Monoclinic SnPb3Ge2Si2 from first principles

This crystal was built from Sn2GeSi (I212121; itself made from Si by substitution) by replacing 75% of the Sn by Pb in an ordered pattern.

We optimised the atoms and lattice with plane-wave r2SCAN in our DFT code, keeping the symmetry. We then ran the hybrid HSE06 (our DFT code) and the hybrid HISS (our DFT code) on the result. For comparison we relaxed it with the machine-learned potential PET-OMAD-S.

Computing times, on virtual CPUs of a shared AMD EPYC server
Method | k-points | One run
r2SCAN (our DFT code) | 9×9×9 | 3.8 min on 2 CPUs
r2SCAN (VASP) | 9×9×9 | not given
LAK (VASP) | 9×9×9 | not given
HISS (our DFT code) | 9×9×9 | 2.1 min on 16 CPUs
HSE06 (our DFT code) | 9×9×9 | 2.2 min on 16 CPUs
PET-OMAD-S | n/a | under 1 s on 1 CPU
One run is the wall time to compute the 8-atom cell from scratch, at fixed geometry with those k-points, plus any analysis of its bands, orbitals and charges, which differs between methods.

HSE06 tends to make a metal's bands too wide and its moments too large, so a GGA is often nearer to measurement. HISS tends to make a metal's bands too wide and its moments too large, so a GGA is often nearer to measurement. HISS is a doubly range-separated hybrid on PBE, with exact exchange only at middle range. The density of states is a broadened average over interpolated bands, and can be 20% or more from the value at the Fermi level itself.

Monoclinic, C2 (No. 5), with a = 13.796 Å, b = 6.204 Å, c = 6.204 Å, β = 116.6°
Si 4c (0.3618, 0.254, 0.605)
Ge 4c (0.2499, 0.499, 0.710)
Pb 4c (0.3677, 0.746, 0.120), 2a (0, 0.547, 0)
Sn 2b (0, 0.956, 1/2)

At 0 K, PET-OMAD-S finds no imaginary vibration in a supercell of 64 atoms. In r2SCAN it is unstable against its elements.

Formation energy (eV/atom): r2SCAN gives 0.227, PET-OMAD-S gives 0.240
Volume per atom (Å³): r2SCAN gives 29.69, PET-OMAD-S gives 29.46
Bulk modulus (GPa): PET-OMAD-S gives 46
Density of states within 0.4 eV of E_F (states/eV per atom): r2SCAN gives 0.14, HSE06 gives 0.09, HISS gives 0.07

It has no band gap in r2SCAN. It has none in HISS or HSE06 either.